Triclinic ZrTiSi2N4O2 from first principles

This crystal was modelled from GeSiN2O (Cc; itself made from Si2N2O by substitution) by replacing Ge by Zr, then making a 1 + 1 superlattice of Zr and Ti (001) planes (on the ordered crystal's own axes).

We optimised the atoms and lattice with plane-wave PBE in GPAW. We then ran G0W0@PBE (VASP) on the result. For comparison we relaxed it with the machine-learned potential SevenNet-l3i5.

Computing times, on virtual CPUs of a shared server
Method | k-points | One run
PBE (GPAW) | 5×5×5 | 4.8 min on 6 CPUs
r2SCAN (VASP) | 5×5×5 | not given
r2SCAN0 (VASP) | 3×3×3 | not given
G0W0@PBE (VASP) | 2×2×2 | not given
SevenNet-l3i5 | n/a | under 1 s on 1 CPU
One run is the wall time to compute the 10-atom cell from scratch, at fixed geometry with those k-points, plus any analysis of its bands, orbitals and charges, which differs between methods.

The G0W0@PBE gap is rough, as its k-mesh is coarse. In PBE, the conduction edge lies off the points of symmetry and was only roughly located, which at times puts the electron mass 10% or more off.

The crystal is triclinic (P1). Its primitive cell in POSCAR format:
ZrTiSi2N4O2
1.0
-0.107 -0.0469 -5.3151
2.7635 -4.8474 0.0114
-2.9673 -4.844 0.0136
N O Si Ti Zr
4 2 2 1 1
Direct
0.4585 0.1828 0.5373
0.8626 0.888 0.4399
0.9587 0.2827 0.5593
0.3481 0.6733 0.4906
0.7348 0.7769 0.9583
0.2583 0.2092 0.997
0.744 0.0137 0.6414
0.2452 0.3348 0.6666
0.2058 0.0227 0.3636
0.6986 0.6159 0.3459

Property | Method and value
Band gap (eV) | PBE gives 2.74, G0W0@PBE gives 4.48
Formation energy (eV/atom) | PBE gives −1.681, SevenNet-l3i5 gives −1.756
Volume per atom (Å³) | PBE gives 14.76, SevenNet-l3i5 gives 14.93
Bulk modulus (GPa) | SevenNet-l3i5 gives 102
Harmonic-mean electron mass (m_e) | PBE gives 2.813
Harmonic-mean hole mass (m_e) | PBE gives 1.96

In PBE the gap is nearly direct; the valence edge is mainly N p; the conduction edge is mainly Ti d.

At 0 K, SevenNet-l3i5 finds no imaginary vibration in a supercell of 80 atoms.